Sc6In2N (Fm-3m)

The starting structure is a calculated one from the Alexandria database (agm005809964).

Method
We optimised the atoms and lattice with plane-wave r2SCAN in VASP, keeping the symmetry. We then ran the hybrid HSE06 (VASP) on the result. For comparison we relaxed it with PBEsol (Quantum ESPRESSO) and the machine-learned potential PET-OMat-S.

Computing times, on virtual CPUs of a shared AMD EPYC server
Method | k-points | One run
r2SCAN (VASP) | 6×6×6 | not given
r2SCAN (GPAW) | 6×6×6 | 27 min on 8 CPUs
PBEsol (Quantum ESPRESSO) | 6×6×6 | not given
rSCAN (VASP) | 6×6×6 | not given
r2SCAN-L (VASP) | 6×6×6 | not given
HSE06 (VASP) | 6×6×6 | not given
HSE12 (VASP) | 6×6×6 | not given
PET-OMat-S | n/a | under 1 s on 1 CPU
One run is the wall time to compute the 9-atom cell from scratch, at fixed geometry with those k-points, plus any analysis of its bands, orbitals and charges, which differs between methods. HSE06 (VASP) takes its exact exchange from every second k-point along each axis. HSE12 (VASP) takes its exact exchange from every second k-point along each axis.

HSE06 tends to make a metal's bands too wide and its moments too large, so a GGA is often nearer to measurement. The density of states is a broadened average over interpolated bands, and can be 20% or more from the value at the Fermi level itself. The k-mesh alone can make changes of about 3% in the density of states, so its trend here is hardly resolved.

Properties
Property | Method and value
Formation energy (eV/atom) | r2SCAN gives −0.852, PBEsol gives −0.821, PET-OMat-S gives −0.751
Volume per atom (Å³) | r2SCAN gives 20.35, PBEsol gives 19.59, PET-OMat-S gives 20.51
Bulk modulus (GPa) | PET-OMat-S gives 76
Density of states at E_F (states/eV per atom) | r2SCAN gives 0.99, HSE06 gives 0.76, PBEsol gives 0.88

It has no band gap in r2SCAN, and the states at the Fermi level are mainly Sc d. It has none in HSE06 or HSE12 either.

Stability
At 0 K, PET-OMat-S finds no imaginary vibration in a supercell of 72 atoms.

Structure
The crystal is cubic (Fm-3m). Its primitive cell in fractional coordinates:
a, b, c = 6.374, 6.374, 6.374 Å; α, β, γ = 60°, 60°, 60°
N 0 0 0
Sc 0.7558 0.2442 0.2442
Sc 0.2442 0.7558 0.7558
Sc 0.2442 0.7558 0.2442
Sc 0.7558 0.2442 0.7558
Sc 0.2442 0.2442 0.7558
Sc 0.7558 0.7558 0.2442
In 0.25 0.25 0.25
In 0.75 0.75 0.75